Relaxed structures: HgTe

In HgTe, every Hg atom was replaced by Mg, Zn or Pb. Each began in the structure of HgTe, and the atoms and the lattice relaxed within its symmetry.

PbTe (P63/mmc), unstable to distortion according to a learned potential, relaxed in LDA (GPAW):
{"group": "P6_3/mmc", "cell": {"a": 5.359, "c": 6.413}, "sites": [["Pb", "2d", "1/3", "2/3", 0.75], ["Te", "2c", "1/3", "2/3", 0.25]]}

PbTe (P63mc), held on the lattice of HgTe, relaxed in PBEsol (VASP):
{"group": "P6_3mc", "cell": {"a": 4.603, "c": 7.553}, "sites": [["Pb", "2b", "1/3", "2/3", 0.0017], ["Te", "2b", "1/3", "2/3", 0.3742]]}

PbTe (P63mc), held on the lattice of HgTe, relaxed in LDA (GPAW):
{"group": "P6_3mc", "cell": {"a": 4.539, "c": 7.452}, "sites": [["Pb", "2b", "1/3", "2/3", 0.0018], ["Te", "2b", "1/3", "2/3", 0.3741]]}

PbTe (P63mc), held on the lattice of HgTe, relaxed in r2SCAN (VASP):
{"group": "P6_3mc", "cell": {"a": 4.645, "c": 7.629}, "sites": [["Pb", "2b", "1/3", "2/3", 0.0018], ["Te", "2b", "1/3", "2/3", 0.3741]]}
